Relaxed structures: TiMo3N4

The amount of B in strained TiMo3N4 was varied, by putting it in place of one N atom (next to 3 Mo and 3 Ti) in cells of 32 and 8 atoms. In each cell the atoms and the lattice normal to the strained plane relaxed.

TiMo3N4 (P-3m1), under +2% of biaxial strain in the (0001) plane, relaxed in LDA (GPAW):
{"group": "P-3m1", "cell": {"a": 2.867, "c": 10.976}, "sites": [["Mo", "1a", 0, 0, 0], ["Mo", "2c", 0, 0, 0.2522], ["N", "2d", "1/3", "2/3", 0.1299], ["N", "2d", "1/3", "2/3", 0.3741], ["Ti", "1b", 0, 0, 0.5]]}

B substituting for N (next to 3 Mo and 3 Ti) in TiMo3N4 (P-3m1), under +2% of biaxial strain in the (0001) plane, 6.25% B, relaxed in LDA (GPAW):
{"group": "P3m1", "cell": {"a": 5.734, "c": 11.019}, "sites": [["B", "1a", 0, 0, 0.374], ["Mo", "1b", "1/3", "2/3", 0.2527], ["Mo", "1b", "1/3", "2/3", 0.7483], ["Mo", "1b", "1/3", "2/3", 0.9999], ["Mo", "3d", 0.3323, 0.1661, 0.7487], ["Mo", "3d", 0.3338, 0.1669, 0.9995], ["Mo", "3d", 0.3357, 0.1678, 0.2509], ["N", "1a", 0, 0, 0.1304], ["N", "1c", "2/3", "1/3", 0.6288], ["N", "1c", "2/3", "1/3", 0.8711], ["N", "3d", 0.0048, 0.5024, 0.1284], ["N", "3d", 0.1665, 0.333, 0.8702], ["N", "3d", 0.1674, 0.3347, 0.6264], ["N", "3d", 0.5016, 0.0032, 0.3723], ["Ti", "1b", "1/3", "2/3", 0.4999], ["Ti", "3d", 0.3407, 0.1703, 0.502]]}

B substituting for N (next to 3 Mo and 3 Ti) in TiMo3N4 (P-3m1), under +2% of biaxial strain in the (0001) plane, 25% B, relaxed in LDA (GPAW):
8
Lattice="-1.4335 2.4829 0 -1.4335 -2.4829 0 0 0 11.1766" pbc="T T T"
N -1.434 -0.828 1.361
Mo 0 0 2.758
B -1.434 -0.828 4.177
Ti 0 0 5.67
N -1.434 0.828 7.045
Mo 0 0 8.394
N -1.434 0.828 9.719
Mo 0 0 11.171
